Relaxed structures: Hf2VN3

Biaxial strain was applied to Hf2VN3 in the (11-20) plane. Positive strain is tensile. Indices refer to the conventional cell of the ordered crystal (P-3m1). On the cubic axes of the simpler crystal in which V and Hf aren't told apart, (11-20) is of the type {110}. The atoms and the rest of the lattice relaxed, so that the only stress is the imposed one.

Hf2VN3 (P-3m1), relaxed in r2SCAN (VASP):
{"group": "P-3m1", "cell": {"a": 3.146, "c": 14.912}, "sites": [["Hf", "2c", 0, 0, 0.265], ["Hf", "2d", "1/3", "2/3", 0.9115], ["N", "1a", 0, 0, 0], ["N", "1b", 0, 0, 0.5], ["N", "2d", "1/3", "2/3", 0.1784], ["N", "2d", "1/3", "2/3", 0.6525], ["V", "2d", "1/3", "2/3", 0.4372]]}

Hf2VN3 (P-3m1), relaxed in PBEsol (VASP):
{"group": "P-3m1", "cell": {"a": 3.118, "c": 14.854}, "sites": [["Hf", "2c", 0, 0, 0.2653], ["Hf", "2d", "1/3", "2/3", 0.9108], ["N", "1a", 0, 0, 0], ["N", "1b", 0, 0, 0.5], ["N", "2d", "1/3", "2/3", 0.1786], ["N", "2d", "1/3", "2/3", 0.6491], ["V", "2d", "1/3", "2/3", 0.4343]]}

Hf2VN3 (P-3m1), relaxed in PBE (CP2K):
{"group": "P-3m1", "cell": {"a": 3.154, "c": 14.958}, "sites": [["Hf", "2c", 0, 0, 0.2649], ["Hf", "2d", "1/3", "2/3", 0.9115], ["N", "1a", 0, 0, 0], ["N", "1b", 0, 0, 0.5], ["N", "2d", "1/3", "2/3", 0.1783], ["N", "2d", "1/3", "2/3", 0.6521], ["V", "2d", "1/3", "2/3", 0.4355]]}

Hf2VN3 (P-3m1), -2.4% biaxial strain in the (11-20) plane, relaxed in r2SCAN (VASP):
{"group": "C2/m", "cell": {"a": 5.318, "b": 3.221, "c": 14.554, "beta": 90.0}, "sites": [["Hf", "4i", 0.0028, 0, 0.7343], ["Hf", "4i", 0.1654, 0.5, 0.0883], ["N", "2a", 0, 0, 0], ["N", "2c", 0, 0, 0.5], ["N", "4i", 0.1625, 0.5, 0.3486], ["N", "4i", 0.1688, 0.5, 0.8216], ["V", "4i", 0.153, 0.5, 0.5634]]}

Hf2VN3 (P-3m1), -2.4% biaxial strain in the (11-20) plane, relaxed in PBEsol (VASP):
{"group": "C2/m", "cell": {"a": 5.27, "b": 3.195, "c": 14.497, "beta": 90.0}, "sites": [["Hf", "4i", 0.0022, 0, 0.7338], ["Hf", "4i", 0.1661, 0.5, 0.089], ["N", "2a", 0, 0, 0], ["N", "2c", 0, 0, 0.5], ["N", "4i", 0.1641, 0.5, 0.3516], ["N", "4i", 0.168, 0.5, 0.8212], ["V", "4i", 0.1569, 0.5, 0.5656]]}

Hf2VN3 (P-3m1), -1.2% biaxial strain in the (11-20) plane, relaxed in r2SCAN (VASP):
{"group": "C2/m", "cell": {"a": 5.383, "b": 3.193, "c": 14.733, "beta": 90.0}, "sites": [["Hf", "4i", 0.0018, 0, 0.7345], ["Hf", "4i", 0.1659, 0.5, 0.0883], ["N", "2a", 0, 0, 0], ["N", "2c", 0, 0, 0.5], ["N", "4i", 0.164, 0.5, 0.3479], ["N", "4i", 0.1682, 0.5, 0.8216], ["V", "4i", 0.1549, 0.5, 0.5628]]}

Hf2VN3 (P-3m1), -1.2% biaxial strain in the (11-20) plane, relaxed in PBEsol (VASP):
{"group": "C2/m", "cell": {"a": 5.335, "b": 3.157, "c": 14.675, "beta": 90.0}, "sites": [["Hf", "4i", 0.0016, 0, 0.7343], ["Hf", "4i", 0.1664, 0.5, 0.0891], ["N", "2a", 0, 0, 0], ["N", "2c", 0, 0, 0.5], ["N", "4i", 0.165, 0.5, 0.3512], ["N", "4i", 0.1676, 0.5, 0.8213], ["V", "4i", 0.161, 0.5, 0.5656]]}

Hf2VN3 (P-3m1), +1.2% biaxial strain in the (11-20) plane, relaxed in r2SCAN (VASP):
{"group": "C2/m", "cell": {"a": 5.514, "b": 3.107, "c": 15.091, "beta": 90.0}, "sites": [["Hf", "4i", 0.0031, 0, 0.2647], ["Hf", "4i", 0.1677, 0.5, 0.0885], ["N", "2a", 0, 0, 0], ["N", "2c", 0, 0, 0.5], ["N", "4i", 0.1644, 0.5, 0.8218], ["N", "4i", 0.1706, 0.5, 0.3469], ["V", "4i", 0.1743, 0.5, 0.5625]]}

Hf2VN3 (P-3m1), +1.2% biaxial strain in the (11-20) plane, relaxed in PBEsol (VASP):
{"group": "C2/m", "cell": {"a": 5.465, "b": 3.081, "c": 15.032, "beta": 90.0}, "sites": [["Hf", "4i", 0.0027, 0, 0.2648], ["Hf", "4i", 0.1672, 0.5, 0.0893], ["N", "2a", 0, 0, 0], ["N", "2c", 0, 0, 0.5], ["N", "4i", 0.1651, 0.5, 0.8217], ["N", "4i", 0.1692, 0.5, 0.3504], ["V", "4i", 0.1726, 0.5, 0.5657]]}

Hf2VN3 (P-3m1), +2.4% biaxial strain in the (11-20) plane, relaxed in r2SCAN (VASP) (doubtful):
{"group": "C2/m", "cell": {"a": 5.58, "b": 3.078, "c": 15.27, "beta": 90.0}, "sites": [["Hf", "4i", 0.0068, 0, 0.2644], ["Hf", "4i", 0.1691, 0.5, 0.0884], ["N", "2a", 0, 0, 0], ["N", "2c", 0, 0, 0.5], ["N", "4i", 0.1616, 0.5, 0.8219], ["N", "4i", 0.1754, 0.5, 0.3459], ["V", "4i", 0.1786, 0.5, 0.5619]]}

Hf2VN3 (P-3m1), +2.4% biaxial strain in the (11-20) plane, relaxed in PBEsol (VASP):
{"group": "C2/m", "cell": {"a": 5.529, "b": 3.055, "c": 15.21, "beta": 90.0}, "sites": [["Hf", "4i", 0.006, 0, 0.2645], ["Hf", "4i", 0.1681, 0.5, 0.0893], ["N", "2a", 0, 0, 0], ["N", "2c", 0, 0, 0.5], ["N", "4i", 0.1629, 0.5, 0.8218], ["N", "4i", 0.1727, 0.5, 0.3497], ["V", "4i", 0.1761, 0.5, 0.5649]]}

Hf2VN3 (P-3m1), +2.4% biaxial strain in the (11-20) plane, relaxed in PBE (CP2K):
{"group": "C2/m", "cell": {"a": 5.593, "b": 3.091, "c": 15.317, "beta": 90.0}, "sites": [["Hf", "4i", 0.0055, 0, 0.2641], ["Hf", "4i", 0.1687, 0.5, 0.0885], ["N", "2a", 0, 0, 0], ["N", "2c", 0, 0, 0.5], ["N", "4i", 0.1626, 0.5, 0.8221], ["N", "4i", 0.1735, 0.5, 0.3463], ["V", "4i", 0.1765, 0.5, 0.5635]]}

Hf2VN3 (P-3m1), +2.4% biaxial strain in the (11-20) plane, other dimensions held, relaxed in r2SCAN (VASP):
{"group": "C2/m", "cell": {"a": 5.58, "b": 3.146, "c": 15.27, "beta": 90.0}, "sites": [["Hf", "4i", 0.0037, 0, 0.2644], ["Hf", "4i", 0.1682, 0.5, 0.0877], ["N", "2a", 0, 0, 0], ["N", "2c", 0, 0, 0.5], ["N", "4i", 0.1637, 0.5, 0.8223], ["N", "4i", 0.1719, 0.5, 0.3443], ["V", "4i", 0.1757, 0.5, 0.561]]}

Hf2VN3 (P-3m1), +2.4% biaxial strain in the (11-20) plane, other dimensions held, relaxed in PBEsol (VASP):
{"group": "C2/m", "cell": {"a": 5.529, "b": 3.118, "c": 15.21, "beta": 90.0}, "sites": [["Hf", "4i", 0.0034, 0, 0.2644], ["Hf", "4i", 0.1675, 0.5, 0.0891], ["N", "2a", 0, 0, 0], ["N", "2c", 0, 0, 0.5], ["N", "4i", 0.1645, 0.5, 0.8218], ["N", "4i", 0.1704, 0.5, 0.3485], ["V", "4i", 0.1729, 0.5, 0.564]]}
